Crystal record: Ca2NdFe3O7 (Pmm2)

The starting structure is that of Ba2NdCu3O7 (Pmmm), with Cu replaced by Fe, and Ba replaced by Ca.

VASP relaxed the atoms and the lattice in PBE+U, with PBE PAW potentials (O, Ca_pv, Fe_pv, Nd_3), a 520 eV cutoff, Gaussian smearing of 0.05 eV, U = 5.3 eV on Fe d and 6×6×1 k-points along the computed cell's own vectors. The spins are collinear and spin–orbit coupling is left out, so no moment has an orbital part. An atom's moment is the part within a sphere round it, so the atoms' moments needn't add up to the cell's. In a test, such moments on V to Ni lay typically 0.2 to 0.4 μB from measured ordered moments. In a test, a search of spin orders like the one below ended with antiparallel spins for three in four known antiferromagnets, and with parallel ones for seven in eight ferromagnets.

Computing times, on virtual CPUs of a shared Intel Xeon server
Method | k-points | Work | Runs | Total CPU time
PBE+U (VASP) | 6×6×1 | 1 cell of 26 atoms, relaxed | 33 | 44 h
A total includes any relaxation, mostly from another method's geometry, and further runs for band edges, spin states, other properties or references, whose cells and meshes can differ.

A machine-learned potential finds that the relaxed structure, once disturbed, distorts and gains about 96 meV per atom or more. The 4f electrons of Nd are frozen in the core, as in Nd³⁺, so no computed moment includes theirs. By Hund's rules the free ion has 3.27 μB, from spin and orbit together, and a crystal's field can lower that. The PBE+U formation energy is against the pure elements, each relaxed by the same method but with no U on Fe. It includes the fitted corrections of Wang et al. (2021) that the Materials Project uses: −0.687 eV for each O and −2.256 eV for each Fe. In a test on known compounds, such values lay typically 0.05 eV per atom from measured enthalpies, and over 0.18 in one case of ten. It doesn't show whether the crystal is stable against other compounds.

The crystal is orthorhombic (Pmm2). Its 26-atom cell in fractional coordinates:
a, b, c = 3.685, 4.081, 23.372 Å; α, β, γ = 90°, 90°, 90°
O 0 0 0.4165
O 0 0 0.0819
O 0 0.5 0.3254
O 0 0.5 0.1787
O 0.5 0 0.3084
O 0.5 0 0.1893
O 0 0.5 0.9914
O 0 0 0.9146
O 0 0 0.583
O 0 0.5 0.8183
O 0 0.5 0.6749
O 0.5 0 0.8099
O 0.5 0 0.6908
O 0 0.5 0.4993
Ca 0.5 0.5 0.413
Ca 0.5 0.5 0.0967
Ca 0.5 0.5 0.9211
Ca 0.5 0.5 0.5855
Fe 0 0 0.3329
Fe 0 0 0.1696
Fe 0 0 0
Fe 0 0 0.8335
Fe 0 0 0.6672
Fe 0 0 0.4994
Nd 0.5 0.5 0.2494
Nd 0.5 0.5 0.7492

Spin moments in μB, without the 4f electrons of Nd, in the same order of atoms:
PBE+U: −0.05 −0.09 −0.13 0.00 −0.17 −0.06 −0.08 0.11 0.13 0.15 0.14 0.18 0.16 0.09 0.00 0.01 0.00 −0.01 −4.05 −3.56 −3.70 4.17 4.08 3.72 0.01 −0.02

Net spin moment of the 26-atom cell, without the 4f electrons of Nd: PBE+U gives 0.99 μB
Formation energy: PBE+U gives −2.377 eV/atom
Volume: PBE+U gives 13.52 Å³ per atom

In PBE+U the state given has antiparallel spins that don't cancel, and no gap or one of under 0.1 eV. Its spins started with sizes of 5 μB on Fe. The cell was doubled to hold this order. The crystal was first relaxed from a start with parallel spins, and two other patterns of signs were then tried at that geometry. The lower lay 48 meV per atom of Fe below the first state, so it was relaxed in its turn and is the one given. The first had parallel spins, with a net moment of 26.00 μB for this cell. An order that wasn't tried may lie lower. The relaxation kept the symmetry of the atoms and their starting spins. Any distortions of under 0.02 Å were then averaged out. The crystal started in the space group Pmmm and ended in Pmm2. That change may belong to this one state at 0 K, and need not be seen in a sample.